Relaxed structures: K4CuAgSbBi

A uniaxial stress strained K4CuAgSbBi along [001]. Positive strain is tensile. Indices refer to the conventional cell of the ordered crystal (Cm). The atoms and the rest of the lattice relaxed, so that the only stress is the imposed one.

K4CuAgSbBi (Cm), +0.5% uniaxial strain along [001], relaxed in r2SCAN (VASP):
{"group": "Cm", "cell": {"a": 8.162, "b": 10.595, "c": 6.329, "beta": 91.78}, "sites": [["Ag", "2a", 0.3323, 0, 0.2627], ["Bi", "2a", 0.0885, 0.5, 0.9861], ["Cu", "2a", 0.329, 0, 0.7391], ["K", "4b", 0.1832, 0.3275, 0.499], ["K", "4b", 0.4905, 0.3323, 0.0008], ["Sb", "2a", 0.0714, 0, 0.5123]]}

K4CuAgSbBi (Cm), +0.5% uniaxial strain along [001], relaxed in PBEsol (VASP):
{"group": "Cm", "cell": {"a": 8.063, "b": 10.532, "c": 6.25, "beta": 91.6}, "sites": [["Ag", "2a", 0.3321, 0, 0.2628], ["Bi", "2a", 0.0907, 0.5, 0.9865], ["Cu", "2a", 0.329, 0, 0.739], ["K", "4b", 0.1824, 0.3264, 0.499], ["K", "4b", 0.4915, 0.3314, 0.0009], ["Sb", "2a", 0.0689, 0, 0.512]]}

K4CuAgSbBi (Cm), +1% uniaxial strain along [001], relaxed in r2SCAN (VASP):
{"group": "Cm", "cell": {"a": 8.14, "b": 10.595, "c": 6.36, "beta": 91.76}, "sites": [["Ag", "2a", 0.3325, 0, 0.2633], ["Bi", "2a", 0.0882, 0.5, 0.9862], ["Cu", "2a", 0.3291, 0, 0.7384], ["K", "4b", 0.1824, 0.3276, 0.4992], ["K", "4b", 0.4913, 0.3325, 0.0007], ["Sb", "2a", 0.0713, 0, 0.5123]]}

K4CuAgSbBi (Cm), +1% uniaxial strain along [001], relaxed in PBEsol (VASP):
{"group": "Cm", "cell": {"a": 8.042, "b": 10.531, "c": 6.281, "beta": 91.57}, "sites": [["Ag", "2a", 0.3324, 0, 0.2637], ["Bi", "2a", 0.0902, 0.5, 0.9864], ["Cu", "2a", 0.3291, 0, 0.738], ["K", "4b", 0.1817, 0.3265, 0.4991], ["K", "4b", 0.4924, 0.3317, 0.0008], ["Sb", "2a", 0.0686, 0, 0.512]]}

K4CuAgSbBi (Cm), +1.5% uniaxial strain along [001], relaxed in r2SCAN (VASP):
{"group": "Cm", "cell": {"a": 8.117, "b": 10.595, "c": 6.392, "beta": 91.73}, "sites": [["Ag", "2a", 0.333, 0, 0.2649], ["Bi", "2a", 0.0873, 0.5, 0.986], ["Cu", "2a", 0.3294, 0, 0.7362], ["K", "4b", 0.1817, 0.3277, 0.4996], ["K", "4b", 0.4924, 0.3329, 0.0008], ["Sb", "2a", 0.0707, 0, 0.5121]]}

K4CuAgSbBi (Cm), +1.5% uniaxial strain along [001], relaxed in PBEsol (VASP):
{"group": "Cm", "cell": {"a": 8.02, "b": 10.53, "c": 6.312, "beta": 91.54}, "sites": [["Ag", "2a", 0.3327, 0, 0.2648], ["Bi", "2a", 0.0896, 0.5, 0.9864], ["Cu", "2a", 0.3293, 0, 0.7368], ["K", "4b", 0.1811, 0.3266, 0.4992], ["K", "4b", 0.4932, 0.3319, 0.0008], ["Sb", "2a", 0.0683, 0, 0.512]]}

K4CuAgSbBi (Cm), +1.5% uniaxial strain along [001], other dimensions held, relaxed in r2SCAN (VASP):
{"group": "Cm", "cell": {"a": 8.185, "b": 10.595, "c": 6.392, "beta": 91.84}, "sites": [["Ag", "2a", 0.3327, 0, 0.2643], ["Bi", "2a", 0.0861, 0.5, 0.9863], ["Cu", "2a", 0.3291, 0, 0.737], ["K", "4b", 0.183, 0.3277, 0.4997], ["K", "4b", 0.4911, 0.3328, 0.0006], ["Sb", "2a", 0.0724, 0, 0.5118]]}

K4CuAgSbBi (Cm), +1.5% uniaxial strain along [001], other dimensions held, relaxed in PBEsol (VASP):
{"group": "Cm", "cell": {"a": 8.085, "b": 10.534, "c": 6.312, "beta": 91.65}, "sites": [["Ag", "2a", 0.3326, 0, 0.2649], ["Bi", "2a", 0.0881, 0.5, 0.9868], ["Cu", "2a", 0.3293, 0, 0.7367], ["K", "4b", 0.1822, 0.3266, 0.4993], ["K", "4b", 0.4921, 0.3319, 0.0007], ["Sb", "2a", 0.0698, 0, 0.5116]]}
